Relaxed structures: Pd3In

Hydrostatic pressure was applied to Pd3In. The atoms and the lattice relaxed at each pressure.

Pd3In (I4/mmm), relaxed in AM05 (VASP):
{"group": "I4/mmm", "cell": {"a": 4.089, "c": 7.472}, "sites": [["In", "2b", 0, 0, 0.5], ["Pd", "2a", 0, 0, 0], ["Pd", "4d", 0, 0.5, 0.25]]}

Pd3In (I4/mmm), relaxed in vdW-DF2 (VASP):
{"group": "I4/mmm", "cell": {"a": 4.316, "c": 7.814}, "sites": [["In", "2b", 0, 0, 0.5], ["Pd", "2a", 0, 0, 0], ["Pd", "4d", 0, 0.5, 0.25]]}

Pd3In (I4/mmm), at 2.5 GPa, relaxed in r2SCAN (our DFT code):
{"group": "I4/mmm", "cell": {"a": 4.102, "c": 7.49}, "sites": [["In", "2b", 0, 0, 0.5], ["Pd", "2a", 0, 0, 0], ["Pd", "4d", 0, 0.5, 0.25]]}

Pd3In (I4/mmm), at 2.5 GPa, relaxed in PBEsol (our DFT code):
{"group": "I4/mmm", "cell": {"a": 4.07, "c": 7.453}, "sites": [["In", "2b", 0, 0, 0.5], ["Pd", "2a", 0, 0, 0], ["Pd", "4d", 0, 0.5, 0.25]]}

Pd3In (I4/mmm), at 2.5 GPa, relaxed in AM05 (VASP):
{"group": "I4/mmm", "cell": {"a": 4.068, "c": 7.441}, "sites": [["In", "2b", 0, 0, 0.5], ["Pd", "2a", 0, 0, 0], ["Pd", "4d", 0, 0.5, 0.25]]}

Pd3In (I4/mmm), at 2.5 GPa, relaxed in vdW-DF2 (VASP):
{"group": "I4/mmm", "cell": {"a": 4.281, "c": 7.765}, "sites": [["In", "2b", 0, 0, 0.5], ["Pd", "2a", 0, 0, 0], ["Pd", "4d", 0, 0.5, 0.25]]}

Pd3In (I4/mmm), at 2.5 GPa, relaxed in SCAN (VASP):
{"group": "I4/mmm", "cell": {"a": 4.102, "c": 7.431}, "sites": [["In", "2b", 0, 0, 0.5], ["Pd", "2a", 0, 0, 0], ["Pd", "4d", 0, 0.5, 0.25]]}

Pd3In (I4/mmm), at 2.5 GPa, relaxed in HSE06 (our DFT code):
{"group": "I4/mmm", "cell": {"a": 4.128, "c": 7.407}, "sites": [["In", "2b", 0, 0, 0.5], ["Pd", "2a", 0, 0, 0], ["Pd", "4d", 0, 0.5, 0.25]]}

Pd3In (I4/mmm), at 5 GPa, relaxed in r2SCAN (our DFT code):
{"group": "I4/mmm", "cell": {"a": 4.081, "c": 7.46}, "sites": [["In", "2b", 0, 0, 0.5], ["Pd", "2a", 0, 0, 0], ["Pd", "4d", 0, 0.5, 0.25]]}

Pd3In (I4/mmm), at 5 GPa, relaxed in PBEsol (our DFT code):
{"group": "I4/mmm", "cell": {"a": 4.051, "c": 7.424}, "sites": [["In", "2b", 0, 0, 0.5], ["Pd", "2a", 0, 0, 0], ["Pd", "4d", 0, 0.5, 0.25]]}

Pd3In (I4/mmm), at 5 GPa, relaxed in AM05 (VASP):
{"group": "I4/mmm", "cell": {"a": 4.049, "c": 7.412}, "sites": [["In", "2b", 0, 0, 0.5], ["Pd", "2a", 0, 0, 0], ["Pd", "4d", 0, 0.5, 0.25]]}

Pd3In (I4/mmm), at 5 GPa, relaxed in vdW-DF2 (VASP):
{"group": "I4/mmm", "cell": {"a": 4.251, "c": 7.721}, "sites": [["In", "2b", 0, 0, 0.5], ["Pd", "2a", 0, 0, 0], ["Pd", "4d", 0, 0.5, 0.25]]}

Pd3In (I4/mmm), at 5 GPa, relaxed in SCAN (VASP):
{"group": "I4/mmm", "cell": {"a": 4.085, "c": 7.394}, "sites": [["In", "2b", 0, 0, 0.5], ["Pd", "2a", 0, 0, 0], ["Pd", "4d", 0, 0.5, 0.25]]}

Pd3In (I4/mmm), at 5 GPa, relaxed in HSE06 (our DFT code):
{"group": "I4/mmm", "cell": {"a": 4.106, "c": 7.378}, "sites": [["In", "2b", 0, 0, 0.5], ["Pd", "2a", 0, 0, 0], ["Pd", "4d", 0, 0.5, 0.25]]}

Pd3In (I4/mmm), at 7.5 GPa, relaxed in r2SCAN (our DFT code):
{"group": "I4/mmm", "cell": {"a": 4.062, "c": 7.432}, "sites": [["In", "2b", 0, 0, 0.5], ["Pd", "2a", 0, 0, 0], ["Pd", "4d", 0, 0.5, 0.25]]}

Pd3In (I4/mmm), at 7.5 GPa, relaxed in PBEsol (our DFT code):
{"group": "I4/mmm", "cell": {"a": 4.033, "c": 7.399}, "sites": [["In", "2b", 0, 0, 0.5], ["Pd", "2a", 0, 0, 0], ["Pd", "4d", 0, 0.5, 0.25]]}

Pd3In (I4/mmm), at 7.5 GPa, relaxed in AM05 (VASP):
{"group": "I4/mmm", "cell": {"a": 4.032, "c": 7.384}, "sites": [["In", "2b", 0, 0, 0.5], ["Pd", "2a", 0, 0, 0], ["Pd", "4d", 0, 0.5, 0.25]]}

Pd3In (I4/mmm), at 7.5 GPa, relaxed in vdW-DF2 (VASP):
{"group": "I4/mmm", "cell": {"a": 4.223, "c": 7.681}, "sites": [["In", "2b", 0, 0, 0.5], ["Pd", "2a", 0, 0, 0], ["Pd", "4d", 0, 0.5, 0.25]]}

Pd3In (I4/mmm), at 7.5 GPa, relaxed in SCAN (VASP):
{"group": "I4/mmm", "cell": {"a": 4.068, "c": 7.369}, "sites": [["In", "2b", 0, 0, 0.5], ["Pd", "2a", 0, 0, 0], ["Pd", "4d", 0, 0.5, 0.25]]}

Pd3In (I4/mmm), at 7.5 GPa, relaxed in HSE06 (our DFT code):
{"group": "I4/mmm", "cell": {"a": 4.086, "c": 7.352}, "sites": [["In", "2b", 0, 0, 0.5], ["Pd", "2a", 0, 0, 0], ["Pd", "4d", 0, 0.5, 0.25]]}

Pd3In (I4/mmm), at 7.5 GPa, relaxed in optB88-vdW (SIESTA):
{"group": "I4/mmm", "cell": {"a": 4.117, "c": 7.473}, "sites": [["In", "2b", 0, 0, 0.5], ["Pd", "2a", 0, 0, 0], ["Pd", "4d", 0, 0.5, 0.25]]}
